Relaxed structures: AgAuAl2O4

One point defect at a time was put into AgAuAl2O4: Ag-on-Al antisite; Ag vacancy; Au vacancy. The perfect cell has 32 atoms. Its lattice was held, and the atoms relaxed.

AgAuAl2O4 (P-6m2), relaxed in SOGGA (VASP):
{"group": "P-6m2", "cell": {"a": 2.882, "c": 12.157}, "sites": [["Ag", "1a", 0, 0, 0], ["Al", "2i", "2/3", "1/3", 0.2499], ["Au", "1d", "1/3", "2/3", 0.5], ["O", "2g", 0, 0, 0.1712], ["O", "2h", "1/3", "2/3", 0.3279]]}

A neutral Ag-on-Al antisite in AgAuAl2O4 (P-6m2), 32-atom cell, spin-polarized, relaxed in r2SCAN (VASP):
{"group": "P3m1", "cell": {"a": 5.779, "c": 12.241}, "sites": [["Ag", "1a", 0, 0, 0.2471], ["Ag", "1c", "2/3", "1/3", 0.9998], ["Ag", "3d", 0.168, 0.3361, 0.9981], ["Al", "1a", 0, 0, 0.7499], ["Al", "3d", 0.0002, 0.5001, 0.2504], ["Al", "3d", 0.5, 0, 0.75], ["Au", "1b", "1/3", "2/3", 0.501], ["Au", "3d", 0.338, 0.169, 0.5017], ["O", "1b", "1/3", "2/3", 0.3313], ["O", "1b", "1/3", "2/3", 0.6724], ["O", "1c", "2/3", "1/3", 0.1711], ["O", "1c", "2/3", "1/3", 0.8268], ["O", "3d", 0.1665, 0.3329, 0.8265], ["O", "3d", 0.185, 0.37, 0.1671], ["O", "3d", 0.3325, 0.1662, 0.6727], ["O", "3d", 0.3646, 0.1823, 0.3339]]}

A neutral Ag-on-Al antisite in AgAuAl2O4 (P-6m2), 32-atom cell, spin-polarized, relaxed in PBEsol (VASP):
{"group": "P3m1", "cell": {"a": 5.78, "c": 12.179}, "sites": [["Ag", "1a", 0, 0, 0.246], ["Ag", "1c", "2/3", "1/3", 0.9999], ["Ag", "3d", 0.1682, 0.3365, 0.9979], ["Al", "1a", 0, 0, 0.7501], ["Al", "3d", 0.0002, 0.5001, 0.2503], ["Al", "3d", 0.5, 0, 0.7503], ["Au", "1b", "1/3", "2/3", 0.501], ["Au", "3d", 0.3389, 0.1695, 0.5018], ["O", "1b", "1/3", "2/3", 0.3316], ["O", "1b", "1/3", "2/3", 0.6719], ["O", "1c", "2/3", "1/3", 0.1706], ["O", "1c", "2/3", "1/3", 0.8278], ["O", "3d", 0.1664, 0.3328, 0.8273], ["O", "3d", 0.1847, 0.3695, 0.166], ["O", "3d", 0.3325, 0.1662, 0.6722], ["O", "3d", 0.3626, 0.1813, 0.3345]]}

A neutral Ag-on-Al antisite in AgAuAl2O4 (P-6m2), 32-atom cell, spin-polarized, relaxed in SOGGA (VASP):
{"group": "P3m1", "cell": {"a": 5.765, "c": 12.157}, "sites": [["Ag", "1a", 0, 0, 0.2458], ["Ag", "1c", "2/3", "1/3", 0.9999], ["Ag", "3d", 0.1682, 0.3364, 0.9979], ["Al", "1a", 0, 0, 0.7501], ["Al", "3d", 0.0002, 0.5001, 0.2503], ["Al", "3d", 0.5, 0, 0.7503], ["Au", "1b", "1/3", "2/3", 0.501], ["Au", "3d", 0.339, 0.1695, 0.5019], ["O", "1b", "1/3", "2/3", 0.3317], ["O", "1b", "1/3", "2/3", 0.6717], ["O", "1c", "2/3", "1/3", 0.1706], ["O", "1c", "2/3", "1/3", 0.828], ["O", "3d", 0.1664, 0.3328, 0.8275], ["O", "3d", 0.1848, 0.3695, 0.1658], ["O", "3d", 0.3324, 0.1662, 0.672], ["O", "3d", 0.3622, 0.1811, 0.3348]]}

A neutral Ag vacancy in AgAuAl2O4 (P-6m2), 32-atom cell, relaxed in r2SCAN (VASP):
{"group": "P-6m2", "cell": {"a": 5.779, "c": 12.241}, "sites": [["Ag", "3j", 0.0005, 0.5003, 0], ["Al", "2h", "1/3", "2/3", 0.2505], ["Al", "6n", 0.3285, 0.1643, 0.2476], ["Au", "1f", "2/3", "1/3", 0.5], ["Au", "3k", 0.1672, 0.3344, 0.5], ["O", "2g", 0, 0, 0.1776], ["O", "2i", "2/3", "1/3", 0.3298], ["O", "6n", 0.0011, 0.5006, 0.1742], ["O", "6n", 0.1682, 0.3364, 0.3317]]}

A neutral Ag vacancy in AgAuAl2O4 (P-6m2), 32-atom cell, relaxed in PBEsol (VASP):
{"group": "P-6m2", "cell": {"a": 5.78, "c": 12.179}, "sites": [["Ag", "3j", 0.0005, 0.5003, 0], ["Al", "2h", "1/3", "2/3", 0.2501], ["Al", "6n", 0.3283, 0.1641, 0.2472], ["Au", "1f", "2/3", "1/3", 0.5], ["Au", "3k", 0.1673, 0.3346, 0.5], ["O", "2g", 0, 0, 0.1764], ["O", "2i", "2/3", "1/3", 0.3298], ["O", "6n", 0.0012, 0.5006, 0.1728], ["O", "6n", 0.1683, 0.3366, 0.332]]}

A neutral Ag vacancy in AgAuAl2O4 (P-6m2), 32-atom cell, relaxed in SOGGA (VASP):
{"group": "P-6m2", "cell": {"a": 5.765, "c": 12.157}, "sites": [["Ag", "3j", 0.0005, 0.5003, 0], ["Al", "2h", "1/3", "2/3", 0.25], ["Al", "6n", 0.3282, 0.1641, 0.2472], ["Au", "1f", "2/3", "1/3", 0.5], ["Au", "3k", 0.1673, 0.3346, 0.5], ["O", "2g", 0, 0, 0.1758], ["O", "2i", "2/3", "1/3", 0.33], ["O", "6n", 0.0012, 0.5006, 0.1726], ["O", "6n", 0.1682, 0.3365, 0.3321]]}

A neutral Au vacancy in AgAuAl2O4 (P-6m2), 32-atom cell, relaxed in r2SCAN (VASP):
{"group": "P-6m2", "cell": {"a": 5.779, "c": 12.241}, "sites": [["Ag", "1c", "1/3", "2/3", 0], ["Ag", "3j", 0.3348, 0.1674, 0], ["Al", "2i", "2/3", "1/3", 0.2498], ["Al", "6n", 0.1628, 0.3256, 0.2538], ["Au", "3k", 0.5005, 0.001, 0.5], ["O", "2g", 0, 0, 0.326], ["O", "2h", "1/3", "2/3", 0.1774], ["O", "6n", 0.3385, 0.1692, 0.1732], ["O", "6n", 0.501, 0.002, 0.3325]]}

A neutral Au vacancy in AgAuAl2O4 (P-6m2), 32-atom cell, relaxed in PBEsol (VASP):
{"group": "P-6m2", "cell": {"a": 5.78, "c": 12.179}, "sites": [["Ag", "1c", "1/3", "2/3", 0], ["Ag", "3j", 0.335, 0.1675, 0], ["Al", "2i", "2/3", "1/3", 0.2494], ["Al", "6n", 0.1627, 0.3255, 0.2534], ["Au", "3k", 0.5005, 0.0011, 0.5], ["O", "2g", 0, 0, 0.3265], ["O", "2h", "1/3", "2/3", 0.1763], ["O", "6n", 0.3385, 0.1692, 0.1721], ["O", "6n", 0.501, 0.0021, 0.3329]]}

A neutral Au vacancy in AgAuAl2O4 (P-6m2), 32-atom cell, relaxed in SOGGA (VASP):
{"group": "P-6m2", "cell": {"a": 5.765, "c": 12.157}, "sites": [["Ag", "1c", "1/3", "2/3", 0], ["Ag", "3j", 0.335, 0.1675, 0], ["Al", "2i", "2/3", "1/3", 0.2495], ["Al", "6n", 0.1627, 0.3255, 0.2534], ["Au", "3k", 0.5005, 0.0011, 0.5], ["O", "2g", 0, 0, 0.3272], ["O", "2h", "1/3", "2/3", 0.1761], ["O", "6n", 0.3383, 0.1692, 0.1719], ["O", "6n", 0.501, 0.0021, 0.3331]]}
